Computed properties of Sn2GeTe2Se2 (C2/m)

Sn2GeTe2Se2 was modelled from Sn2GeTe4 (C2/m) by replacing 50% of the Te by Se in an ordered pattern.

How was it computed?
Our DFT code relaxed the cell in PBEsol, with our DFT code's soft PAW datasets, plane waves to 420 eV, Gaussian smearing of 0.1 eV. A copy was also relaxed with the hybrid HSE06 (our DFT code) and the hybrid HISS+SOC (our DFT code).

Computing times, on virtual CPUs of a shared AMD EPYC server
Method | k-points | One run
PBEsol (our DFT code) | 9×6×9 | 94 s on 1 CPU
r2SCAN (our DFT code) | 9×6×9 | 88 s on 1 CPU
HSE06 (our DFT code) | 7×5×7 | 80 s on 8 CPUs
HISS+SOC (our DFT code) | 7×5×7 | 6.3 min on 16 CPUs
One run is the wall time to compute the 7-atom cell from scratch, at fixed geometry with those k-points, plus any analysis of its bands, orbitals and charges, which differs between methods.

HSE06 tends to make a metal's bands too wide and its moments too large, so a GGA is often nearer to measurement. HISS+SOC tends to make a metal's bands too wide and its moments too large, so a GGA is often nearer to measurement. HISS is a doubly range-separated hybrid on PBE, with exact exchange only at middle range. The density of states is a broadened average over interpolated bands, and can be 20% or more from the value at the Fermi level itself.

What does the calculation predict?
Property | Method and value
Formation energy (eV/atom) | PBEsol gives −0.219, HSE06 gives −0.171
Volume per atom (Å³) | PBEsol gives 27.29, HSE06 gives 27.99, HISS+SOC gives 27.79
Bulk modulus (GPa) | PBEsol gives 49
Density of states within 0.4 eV of E_F (states/eV per atom) | PBEsol gives 0.38, HSE06 gives 0.31, HISS+SOC gives 0.30

It has no band gap in PBEsol. It has none in HSE06 or HISS+SOC either. OptPBE-vdW in the program VASP disagrees on the volume per atom, giving 30.15 Å³.

What is known of its stability?
At 0 K, PBEsol finds no imaginary vibration at the zone centre, though r2SCAN in our DFT code finds it unstable, with imaginary vibration at the zone centre (down to 43i cm⁻¹). Its PBEsol energy of mixing from Sn2GeTe4 and Sn2GeSe4 in the C2/m structure is +15 meV/atom.

Where are the atoms?
The crystal is monoclinic (C2/m). Its primitive cell in extended XYZ format, in Å:
7
Lattice="0 4.0305 0 -2.9034 0 6.3784 7.3377 -2.0153 0.2072" pbc="T T T"
Ge 0 0 0
Sn 3.063 0 1.833
Sn 1.371 2.015 4.753
Te 0.218 0 2.912
Te 4.216 2.015 3.673
Se 5.415 0 0.252
Se -0.981 2.015 6.334